Relaxed structures: SnGe4C

Biaxial strain was applied to SnGe4C in the (001) plane. Positive strain is tensile. Indices refer to the conventional cell of the ordered crystal (I-4m2). The atoms and the rest of the lattice relaxed, so that the only stress is the imposed one.

SnGe4C (I-4m2), -0.75% biaxial strain in the (001) plane, relaxed in r2SCAN (VASP):
{"group": "I-4m2", "cell": {"a": 3.817, "c": 16.835}, "sites": [["C", "2a", 0, 0, 0], ["Ge", "4e", 0, 0, 0.3509], ["Ge", "4f", 0, 0.5, 0.0623], ["Sn", "2d", 0, 0.5, 0.75]]}

SnGe4C (I-4m2), -0.75% biaxial strain in the (001) plane, relaxed in PBEsol (Quantum ESPRESSO):
{"group": "I-4m2", "cell": {"a": 3.793, "c": 16.91}, "sites": [["C", "2a", 0, 0, 0], ["Ge", "4e", 0, 0, 0.3519], ["Ge", "4f", 0, 0.5, 0.0606], ["Sn", "2d", 0, 0.5, 0.75]]}

SnGe4C (I-4m2), +0.75% biaxial strain in the (001) plane, relaxed in r2SCAN (VASP):
{"group": "I-4m2", "cell": {"a": 3.875, "c": 16.636}, "sites": [["C", "2a", 0, 0, 0], ["Ge", "4e", 0, 0, 0.3508], ["Ge", "4f", 0, 0.5, 0.0624], ["Sn", "2d", 0, 0.5, 0.75]]}

SnGe4C (I-4m2), +0.75% biaxial strain in the (001) plane, relaxed in PBEsol (Quantum ESPRESSO):
{"group": "I-4m2", "cell": {"a": 3.85, "c": 16.659}, "sites": [["C", "2a", 0, 0, 0], ["Ge", "4e", 0, 0, 0.3516], ["Ge", "4f", 0, 0.5, 0.061], ["Sn", "2d", 0, 0.5, 0.75]]}

SnGe4C (I-4m2), +1.5% biaxial strain in the (001) plane, relaxed in r2SCAN (VASP):
{"group": "I-4m2", "cell": {"a": 3.904, "c": 16.538}, "sites": [["C", "2a", 0, 0, 0], ["Ge", "4e", 0, 0, 0.3508], ["Ge", "4f", 0, 0.5, 0.0624], ["Sn", "2d", 0, 0.5, 0.75]]}

SnGe4C (I-4m2), +1.5% biaxial strain in the (001) plane, relaxed in PBEsol (Quantum ESPRESSO):
{"group": "I-4m2", "cell": {"a": 3.879, "c": 16.537}, "sites": [["C", "2a", 0, 0, 0], ["Ge", "4e", 0, 0, 0.3515], ["Ge", "4f", 0, 0.5, 0.0611], ["Sn", "2d", 0, 0.5, 0.75]]}

SnGe4C (I-4m2), +1.5% biaxial strain in the (001) plane, other dimensions held, relaxed in r2SCAN (VASP):
{"group": "I-4m2", "cell": {"a": 3.904, "c": 16.733}, "sites": [["C", "2a", 0, 0, 0], ["Ge", "4e", 0, 0, 0.3507], ["Ge", "4f", 0, 0.5, 0.0626], ["Sn", "2d", 0, 0.5, 0.75]]}

SnGe4C (I-4m2), +1.5% biaxial strain in the (001) plane, other dimensions held, relaxed in PBEsol (Quantum ESPRESSO):
{"group": "I-4m2", "cell": {"a": 3.879, "c": 16.783}, "sites": [["C", "2a", 0, 0, 0], ["Ge", "4e", 0, 0, 0.3514], ["Ge", "4f", 0, 0.5, 0.0612], ["Sn", "2d", 0, 0.5, 0.75]]}
